Relaxed structures: MgB2TiO6

Biaxial strain was applied to MgB2TiO6 in the (11-20) plane. Positive strain is tensile. The atoms and the rest of the lattice relaxed, so that the only stress is the imposed one.

MgB2TiO6 (R-3), -1.6% biaxial strain in the (11-20) plane, relaxed in PBE (VASP):
{"group": "P-1", "cell": {"a": 4.644, "b": 4.645, "c": 5.529, "alpha": 65.45, "beta": 65.52, "gamma": 61.21}, "sites": [["B", "2i", 0.2554, 0.2539, 0.2393], ["Mg", "1h", 0.5, 0.5, 0.5], ["O", "2i", 0.0336, 0.7648, 0.7593], ["O", "2i", 0.238, 0.5592, 0.24], ["O", "2i", 0.4443, 0.0314, 0.759], ["Ti", "1a", 0, 0, 0]]}

MgB2TiO6 (R-3), -0.8% biaxial strain in the (11-20) plane, relaxed in PBE (VASP):
{"group": "P-1", "cell": {"a": 4.667, "b": 4.668, "c": 5.574, "alpha": 65.38, "beta": 65.43, "gamma": 60.6}, "sites": [["B", "2i", 0.2548, 0.2541, 0.2383], ["Mg", "1h", 0.5, 0.5, 0.5], ["O", "2i", 0.033, 0.7648, 0.7602], ["O", "2i", 0.2367, 0.5586, 0.2396], ["O", "2i", 0.4431, 0.0319, 0.76], ["Ti", "1a", 0, 0, 0]]}

MgB2TiO6 (R-3), +0.8% biaxial strain in the (11-20) plane, relaxed in PBE (VASP):
{"group": "P-1", "cell": {"a": 4.673, "b": 4.714, "c": 5.65, "alpha": 90.31, "beta": 114.37, "gamma": 119.7}, "sites": [["B", "2i", 0.4898, 0.7443, 0.2363], ["Mg", "1g", 0, 0.5, 0.5], ["O", "2i", 0.203, 0.2356, 0.7621], ["O", "2i", 0.2065, 0.4417, 0.2383], ["O", "2i", 0.4719, 0.0297, 0.2382], ["Ti", "1a", 0, 0, 0]]}

MgB2TiO6 (R-3), +1.6% biaxial strain in the (11-20) plane, relaxed in PBE (VASP):
{"group": "P-1", "cell": {"a": 4.655, "b": 4.738, "c": 5.68, "alpha": 90.63, "beta": 114.05, "gamma": 119.4}, "sites": [["B", "2i", 0.488, 0.7427, 0.2352], ["Mg", "1g", 0, 0.5, 0.5], ["O", "2i", 0.2032, 0.236, 0.7633], ["O", "2i", 0.2062, 0.4416, 0.2377], ["O", "2i", 0.4693, 0.0268, 0.2373], ["Ti", "1a", 0, 0, 0]]}

MgB2TiO6 (R-3), +1.6% biaxial strain in the (11-20) plane, other dimensions held, relaxed in PBE (VASP):
{"group": "P-1", "cell": {"a": 4.691, "b": 4.747, "c": 5.693, "alpha": 65.56, "beta": 65.67, "gamma": 60.39}, "sites": [["B", "2i", 0.2537, 0.2568, 0.2347], ["Mg", "1h", 0.5, 0.5, 0.5], ["O", "2i", 0.0297, 0.4417, 0.7628], ["O", "2i", 0.2322, 0.9735, 0.2369], ["O", "2i", 0.4405, 0.7652, 0.7636], ["Ti", "1a", 0, 0, 0]]}
